Relaxed structures: AgAuCuSn

The outermost plane of Ag on both faces of a (010) film of AgAuCuSn was replaced by Ni, Pd or In. The film has 16 atoms in its cell. They relaxed, at the in-plane lattice that an earlier step gave it.

A (010) film of AgAuCuSn, about 9 Å thick (on the ordered crystal's own axes), relaxed in PBEsol:
16
Lattice="5.8594 0.124 0 -2.5591 5.0697 0 0 0 19.7714" pbc="T T F"
Sn 2.933 1.787 6.378
Ag -0.028 1.576 6.451
Au -1.123 4.27 6.552
Cu 1.9 4.373 6.626
Cu 1.461 0.825 8.732
Sn 0.406 3.342 8.673
Au 4.21 0.919 8.776
Ag 3.262 3.651 8.858
Ag 0.038 1.543 10.913
Au -0.91 4.274 10.996
Cu 1.839 4.368 11.04
Sn 2.895 1.852 11.098
Cu 1.4 0.821 13.146
Au 4.424 0.924 13.22
Ag 3.328 3.618 13.32
Sn 0.367 3.407 13.393

A (010) film of AgAuCuSn, about 9 Å thick (on the ordered crystal's own axes), relaxed in r2SCAN:
16
Lattice="5.8594 0.124 0 -2.5591 5.0697 0 0 0 19.7714" pbc="T T F"
Ag -0.029 1.584 6.35
Sn 2.931 1.78 6.314
Au -1.169 4.257 6.502
Cu 1.909 4.364 6.583
Sn 0.386 3.351 8.633
Cu 1.464 0.848 8.694
Au 4.179 0.932 8.741
Ag 3.251 3.678 8.881
Ag 0.049 1.516 10.891
Au -0.879 4.261 11.031
Sn 2.914 1.843 11.138
Cu 1.836 4.346 11.078
Cu 1.391 0.83 13.188
Au 4.469 0.937 13.269
Ag 3.329 3.61 13.422
Sn 0.369 3.414 13.458

A (010) film of AgAuCuSn, about 9 Å thick (on the ordered crystal's own axes), with Ni for the outermost Ag, relaxed in PBEsol:
16
Lattice="5.8594 0.124 0 -2.5591 5.0697 0 0 0 20.0156" pbc="T T F"
Sn 2.808 1.796 6.488
Au -1.212 4.255 6.69
Cu 1.966 4.558 6.759
Ni 0.128 1.54 7.001
Sn 0.42 3.34 8.745
Cu 1.531 0.784 8.924
Au 4.217 1.031 8.872
Ag 3.233 3.712 8.994
Ag 0.068 1.482 11.021
Au -0.916 4.163 11.143
Cu 1.769 4.41 11.092
Sn 2.88 1.854 11.271
Ni 3.172 3.653 13.015
Cu 1.334 0.636 13.256
Au 4.512 0.939 13.326
Sn 0.492 3.397 13.528

A (010) film of AgAuCuSn, about 9 Å thick (on the ordered crystal's own axes), with Ni for the outermost Ag, relaxed in r2SCAN:
16
Lattice="5.8594 0.124 0 -2.5591 5.0697 0 0 0 20.0156" pbc="T T F"
Sn 2.807 1.79 6.415
Au -1.239 4.228 6.636
Cu 1.959 4.562 6.712
Ni 0.171 1.551 6.963
Sn 0.41 3.348 8.718
Au 4.207 1.053 8.826
Cu 1.546 0.797 8.904
Ag 3.231 3.744 9.004
Ag 0.07 1.45 11.012
Cu 1.754 4.397 11.112
Au -0.907 4.14 11.189
Sn 2.89 1.846 11.298
Ni 3.129 3.643 13.052
Cu 1.341 0.631 13.303
Au 4.54 0.966 13.38
Sn 0.493 3.404 13.601

A (010) film of AgAuCuSn, about 9 Å thick (on the ordered crystal's own axes), with Pd for the outermost Ag, relaxed in PBEsol:
16
Lattice="5.8594 0.124 0 -2.5591 5.0697 0 0 0 20.0156" pbc="T T F"
Sn 2.914 1.77 6.458
Au -1.16 4.293 6.663
Cu 1.975 4.437 6.74
Pd 0.069 1.678 6.792
Sn 0.429 3.383 8.791
Cu 1.479 0.804 8.887
Au 4.223 0.955 8.871
Ag 3.272 3.66 8.979
Ag 0.028 1.533 11.037
Au -0.923 4.238 11.145
Cu 1.821 4.389 11.128
Sn 2.871 1.81 11.224
Pd 3.231 3.516 13.224
Cu 1.325 0.756 13.275
Au 4.46 0.901 13.352
Sn 0.386 3.423 13.557

A (010) film of AgAuCuSn, about 9 Å thick (on the ordered crystal's own axes), with Pd for the outermost Ag, relaxed in r2SCAN:
16
Lattice="5.8594 0.124 0 -2.5591 5.0697 0 0 0 20.0156" pbc="T T F"
Sn 2.938 1.768 6.382
Au -1.19 4.264 6.604
Pd 0.135 1.7 6.741
Cu 1.961 4.416 6.694
Au 4.204 0.985 8.81
Sn 0.416 3.394 8.772
Cu 1.502 0.817 8.859
Ag 3.27 3.71 8.999
Ag 0.03 1.484 11.016
Sn 2.884 1.8 11.244
Au -0.904 4.209 11.205
Cu 1.798 4.377 11.157
Cu 1.339 0.778 13.321
Pd 3.165 3.493 13.275
Au 4.49 0.93 13.412
Sn 0.363 3.425 13.634

A (010) film of AgAuCuSn, about 9 Å thick (on the ordered crystal's own axes), with In for the outermost Ag, relaxed in PBEsol:
16
Lattice="5.8594 0.124 0 -2.5591 5.0697 0 0 0 20.0156" pbc="T T F"
In -0.09 1.501 6.021
Sn 2.859 1.842 6.591
Au -1.012 4.274 6.6
Cu 1.787 4.412 6.724
Sn 0.376 3.286 8.824
Cu 1.421 0.807 8.875
Au 4.258 0.942 8.902
Ag 3.266 3.687 8.871
Ag 0.035 1.506 11.144
Au -0.958 4.251 11.114
Cu 1.879 4.387 11.141
Sn 2.924 1.908 11.192
Cu 1.514 0.781 13.292
Au 4.312 0.92 13.415
Sn 0.441 3.352 13.424
In 3.39 3.693 13.995

A (010) film of AgAuCuSn, about 9 Å thick (on the ordered crystal's own axes), with In for the outermost Ag, relaxed in r2SCAN:
16
Lattice="5.8594 0.124 0 -2.5591 5.0697 0 0 0 20.0156" pbc="T T F"
In -0.09 1.592 5.792
Au -1.153 4.266 6.524
Sn 2.85 1.787 6.572
Cu 1.913 4.465 6.677
Sn 0.348 3.292 8.695
Cu 1.384 0.81 8.822
Au 4.197 0.911 8.92
Ag 3.243 3.655 8.921
Ag 0.057 1.538 11.094
Au -0.897 4.283 11.095
Cu 1.916 4.384 11.193
Sn 2.953 1.902 11.321
Cu 1.387 0.728 13.339
Sn 0.451 3.407 13.444
Au 4.453 0.927 13.491
In 3.39 3.602 14.224
